Computed properties of TiRu2NiAl2 (Cmmm)

This crystal was built from TiRu2RhAl2 (Cmmm; itself made from RuAl by substitution) by replacing Rh by Ni.

r2SCAN: meta-GGA DFT (our DFT code), gave the structure
HSE06: hybrid DFT (our DFT code), relaxed for itself
PBEsol: plane-wave DFT (our DFT code), relaxed for itself

Computing times, on virtual CPUs of a shared AMD EPYC server
Method | k-points | One run
r2SCAN (our DFT code) | 10×10×13 | 78 s on 1 CPU
PBEsol (our DFT code) | 10×10×13 | 47 s on 1 CPU
r2SCAN+rVV10 (our DFT code) | 10×10×13 | 90 s on 2 CPUs
HSE06 (our DFT code) | 10×10×12 | 51 s on 12 CPUs
RPA@r2SCAN (VASP) | n/a | not given
One run is the wall time to compute the 6-atom cell from scratch, at fixed geometry with those k-points, plus any analysis of its bands, orbitals and charges, which differs between methods. The RPA's time for a cell covers about twenty starts of its program, on the primitive cell and several k-meshes, which count as one run.

The properties listed below are for a state with no moment on Ni. HSE06 tends to make a metal's bands too wide and its moments too large, so a GGA is often nearer to measurement. The density of states is a broadened average over interpolated bands, and can be 20% or more from the value at the Fermi level itself.

The crystal is orthorhombic (Cmmm). Its primitive cell in extended XYZ format, in Å:
6
Lattice="-6.1521 0 2.1037 6.1521 0 2.1037 0 3.0557 0" pbc="T T T"
Al -2.031 0 2.104
Al 2.031 0 2.104
Ti 0 0 0
Ru 4.133 1.528 2.104
Ru -4.133 1.528 2.104
Ni 0 1.528 2.104

Property | r2SCAN | HSE06 | PBEsol
Formation energy (eV/atom) | −0.792 | −0.908 | −0.726
Volume per atom (Å³) | 13.18 | 13.07 | 13.05
Bulk modulus (GPa) | n/a | n/a | 210
Density of states at E_F (states/eV per atom) | 0.21 | 0.16 | 0.22
Shear modulus (GPa) | n/a | n/a | 115
Debye temperature from elasticity (K) | n/a | n/a | 544

It has no band gap in r2SCAN. It has none in HSE06 either.

At 0 K, r2SCAN finds no imaginary vibration at the zone centre. The RPA's numerical error is about 5 meV per atom in a crystal with a clear gap and 15 in one without, or at times three times that, so it doesn't resolve smaller differences. Its formation energies count from magnetic elements whose own energies can be 0.1 to 0.2 eV per atom off. In RPA@r2SCAN (VASP), at the r2SCAN geometry, this crystal's formation energy from the elements is −0.715 eV/atom.